Relaxed structures: PtAgO2

In PtAgO2, every Ag atom was replaced by Cu or Au. Each began in the structure of PtAgO2, and the atoms and the lattice relaxed within its symmetry.

PtAgO2 (P2/m), relaxed in PBEsol (VASP):
{"group": "P2/m", "cell": {"a": 6.183, "b": 3.093, "c": 6.327, "beta": 117.96}, "sites": [["Ag", "1a", 0, 0, 0], ["Ag", "1c", 0, 0, 0.5], ["O", "2m", 0.2635, 0, 0.3672], ["O", "2n", 0.4118, 0.5, 0.77], ["Pt", "1d", 0.5, 0, 0], ["Pt", "1h", 0.5, 0.5, 0.5]]}

PtAgO2 (P2/m), relaxed in vdW-DF2 (VASP):
{"group": "P2/m", "cell": {"a": 6.46, "b": 3.201, "c": 6.61, "beta": 117.79}, "sites": [["Ag", "1a", 0, 0, 0], ["Ag", "1c", 0, 0, 0.5], ["O", "2m", 0.2644, 0, 0.3675], ["O", "2n", 0.4143, 0.5, 0.7717], ["Pt", "1d", 0.5, 0, 0], ["Pt", "1h", 0.5, 0.5, 0.5]]}

PtAgO2 (P2/m), relaxed in PBE0 (VASP):
{"group": "P2/m", "cell": {"a": 6.279, "b": 3.088, "c": 6.361, "beta": 117.95}, "sites": [["Ag", "1a", 0, 0, 0], ["Ag", "1c", 0, 0, 0.5], ["O", "2m", 0.2694, 0, 0.368], ["O", "2n", 0.4199, 0.5, 0.7707], ["Pt", "1d", 0.5, 0, 0], ["Pt", "1h", 0.5, 0.5, 0.5]]}

PtCuO2 (P2/m), relaxed in vdW-DF2 (VASP):
{"group": "P2/m", "cell": {"a": 5.883, "b": 3.249, "c": 6.152, "beta": 114.99}, "sites": [["Cu", "1a", 0, 0, 0], ["Cu", "1g", 0.5, 0, 0.5], ["O", "2m", 0.1278, 0, 0.3494], ["O", "2n", 0.3717, 0.5, 0.7633], ["Pt", "1d", 0.5, 0, 0], ["Pt", "1f", 0, 0.5, 0.5]]}

PtCuO2 (P2/m), relaxed in PBE0 (VASP):
{"group": "P2/m", "cell": {"a": 5.771, "b": 3.095, "c": 5.975, "beta": 115.56}, "sites": [["Cu", "1a", 0, 0, 0], ["Cu", "1g", 0.5, 0, 0.5], ["O", "2m", 0.1178, 0, 0.3537], ["O", "2n", 0.361, 0.5, 0.7635], ["Pt", "1d", 0.5, 0, 0], ["Pt", "1f", 0, 0.5, 0.5]]}

PtAuO2 (P2/m), relaxed in vdW-DF2 (VASP):
{"group": "P2/m", "cell": {"a": 6.312, "b": 3.203, "c": 6.434, "beta": 99.89}, "sites": [["Au", "1a", 0, 0, 0], ["Au", "1c", 0, 0, 0.5], ["O", "2m", 0.2963, 0, 0.4079], ["O", "2n", 0.4209, 0.5, 0.7991], ["Pt", "1d", 0.5, 0, 0], ["Pt", "1h", 0.5, 0.5, 0.5]]}

PtCuO2 (P2/m), held on the lattice of PtAgO2, relaxed in PBEsol (VASP):
{"group": "P2/m", "cell": {"a": 6.183, "b": 3.093, "c": 6.327, "beta": 117.96}, "sites": [["Cu", "1a", 0, 0, 0], ["Cu", "1c", 0, 0, 0.5], ["O", "2m", 0.2316, 0, 0.3555], ["O", "2n", 0.4041, 0.5, 0.7675], ["Pt", "1d", 0.5, 0, 0], ["Pt", "1h", 0.5, 0.5, 0.5]]}

PtCuO2 (P2/m), held on the lattice of PtAgO2, relaxed in vdW-DF2 (VASP):
{"group": "P2/m", "cell": {"a": 6.462, "b": 3.201, "c": 6.611, "beta": 117.82}, "sites": [["Cu", "1a", 0, 0, 0], ["Cu", "1c", 0, 0, 0.5], ["O", "2m", 0.2258, 0, 0.3535], ["O", "2n", 0.4109, 0.5, 0.7711], ["Pt", "1d", 0.5, 0, 0], ["Pt", "1h", 0.5, 0.5, 0.5]]}
